Crystal record: In5GaAl4Sb10 (Pm)

In5GaAl4Sb10 was modelled from Ga3Al2Sb5 (R3m; itself made from GaSb by substitution) by replacing 83.3% of the Ga by In in an ordered pattern.

Method
The geometry is from PBEsol (VASP, 450 eV cutoff) under symmetry constraints. Single-point runs followed with the hybrid HSE06 (VASP). Values from the machine-learned potential PET-OMAD-S follow a separate relaxation.

Computing times, on virtual CPUs of a shared server
Method | k-points | One run
PBEsol (VASP) | 5×3×1 | 5 min on 4 CPUs
r2SCAN+D3(BJ) (VASP) | 5×3×1 | 22 min on 8 CPUs
HSE06 (VASP) | 3×2×1 | 13 min on 8 CPUs
PET-OMAD-S | n/a | 1 s on 1 CPU
One run is the wall time to compute the 20-atom cell from scratch, at fixed geometry with those k-points, plus any analysis of its bands, orbitals and charges, which differs between methods.

Properties
Property | Method and value
Band gap (eV) | PBEsol gives 0.11, HSE06 gives 0.87
Formation energy (eV/atom) | PBEsol gives −0.073, PET-OMAD-S gives −0.083
Volume per atom (Å³) | PBEsol gives 31.80, PET-OMAD-S gives 31.71
Bulk modulus (GPa) | PET-OMAD-S gives 45

The PBEsol gap is so narrow that the bands may be crossed or inverted.

Stability
At 0 K, PET-OMAD-S finds no imaginary vibration in a supercell of 40 atoms.

Structure
The crystal is monoclinic (Pm). Its primitive cell in POSCAR format:
In5GaAl4Sb10
1.0
-2.2497 3.8967 0
6.7064 3.872 -0.0084
-2.2183 -1.2807 -18.2508
Al In Ga Sb
4 5 1 10
Direct
0.5 0.3004 0.4063
0 0.8006 0.4029
0 0.198 0.5976
0.5 0.6988 0.5948
0.5 0.5003 0.0002
0.5 0.9029 0.2019
0 0.3984 0.2047
0 0.6026 0.7941
0.5 0.0965 0.7968
0 0.9998 0.0004
0.5 0.8619 0.0478
0 0.3375 0.051
0.5 0.2529 0.2611
0 0.7531 0.2569
0 0.1484 0.451
0.5 0.65 0.4484
0 0.5483 0.6397
0.5 0.0458 0.6422
0.5 0.4508 0.847
0 0.9529 0.855